Relaxed structures: In3GaSe4

One point defect at a time was put into In3GaSe4: Ga vacancy; In-on-Ga antisite; In vacancy (site 3 of 3). The perfect cell has 32 atoms. Its lattice was held, and the atoms relaxed.

A neutral In-on-Ga antisite in In3GaSe4 (P3m1), 32-atom cell, relaxed in PBE+D3(BJ) (VASP):
{"group": "P3m1", "cell": {"a": 7.924, "c": 16.598}, "sites": [["Ga", "3d", 0.502, 0.0041, 0.8345], ["In", "1a", 0, 0, 0.6653], ["In", "1a", 0, 0, 0.8316], ["In", "1b", "1/3", "2/3", 0.1655], ["In", "1b", "1/3", "2/3", 0.3331], ["In", "3d", 0.3333, 0.1666, 0.165], ["In", "3d", 0.3334, 0.1667, 0.333], ["In", "3d", 0.501, 0.0019, 0.6759], ["Se", "1a", 0, 0, 0.0849], ["Se", "1a", 0, 0, 0.4129], ["Se", "1b", "1/3", "2/3", 0.5974], ["Se", "1b", "1/3", "2/3", 0.8985], ["Se", "3d", 0.0001, 0.5, 0.4129], ["Se", "3d", 0.0006, 0.5003, 0.0853], ["Se", "3d", 0.34, 0.17, 0.5923], ["Se", "3d", 0.3474, 0.1737, 0.9046]]}

A neutral In vacancy (site 3 of 3) in In3GaSe4 (P3m1), 32-atom cell, relaxed in PBE+D3(BJ) (VASP):
{"group": "P3m1", "cell": {"a": 7.924, "c": 16.598}, "sites": [["Ga", "1c", "2/3", "1/3", 0.8364], ["Ga", "3d", 0.166, 0.332, 0.8364], ["In", "1a", 0, 0, 0.2522], ["In", "1c", "2/3", "1/3", 0.6771], ["In", "3d", 0.1659, 0.3317, 0.6772], ["In", "3d", 0.5054, 0.0108, 0.1677], ["In", "3d", 0.5055, 0.0109, 0.3364], ["Se", "1a", 0, 0, 0.5957], ["Se", "1a", 0, 0, 0.9043], ["Se", "1c", "2/3", "1/3", 0.0802], ["Se", "1c", "2/3", "1/3", 0.4237], ["Se", "3d", 0.0008, 0.5004, 0.9029], ["Se", "3d", 0.001, 0.5005, 0.5973], ["Se", "3d", 0.1435, 0.2869, 0.1215], ["Se", "3d", 0.1435, 0.287, 0.3825]]}
